Relaxed structures: AlSb

Films of AlSb with (11-20) faces were cut to different thicknesses. Each has the bulk's composition, and bare surfaces. The in-plane lattice was held at the bulk's, and all atoms relaxed.

The (11-20) surface of AlSb (P63mc), 4.4 Å film, relaxed in PBE (VASP):
8
Lattice="7.2332 0 0 0 7.6109 0 0 0 15.1972" pbc="T T F"
Sb 6.1 1.187 6.232
Sb 2.484 6.423 6.232
Al 3.664 0.955 7.281
Al 0.048 6.656 7.281
Al 0.048 2.85 7.917
Al 3.664 4.76 7.917
Sb 2.484 2.618 8.965
Sb 6.1 4.993 8.965

The (11-20) surface of AlSb (P63mc), 6.6 Å film, relaxed in PBE (VASP):
12
Lattice="7.2332 0 0 0 7.6109 0 0 0 17.3944" pbc="T T F"
Sb 6.201 1.427 6.26
Sb 2.584 6.184 6.26
Al 3.708 0.858 7.008
Al 0.092 6.753 7.008
Al 6.979 2.372 8.697
Sb 2.498 2.594 8.697
Sb 6.114 5.017 8.697
Al 3.362 5.239 8.697
Al 3.708 0.858 10.386
Al 0.092 6.753 10.386
Sb 6.201 1.427 11.134
Sb 2.584 6.184 11.134

The (11-20) surface of AlSb (P63mc), 8.8 Å film, relaxed in PBE (VASP):
16
Lattice="7.2332 0 0 0 7.6109 0 0 0 19.5917" pbc="T T F"
Sb 6.214 1.389 6.249
Sb 2.597 6.222 6.249
Al 3.754 0.838 7.099
Al 0.137 6.773 7.099
Al 7.033 2.455 8.593
Al 3.416 5.156 8.593
Sb 2.529 2.574 8.728
Sb 6.146 5.037 8.728
Sb 6.146 1.231 10.864
Sb 2.529 6.38 10.864
Al 3.416 1.35 10.999
Al 7.033 6.261 10.999
Al 0.137 2.967 12.492
Al 3.754 4.644 12.492
Sb 2.597 2.417 13.342
Sb 6.214 5.194 13.342
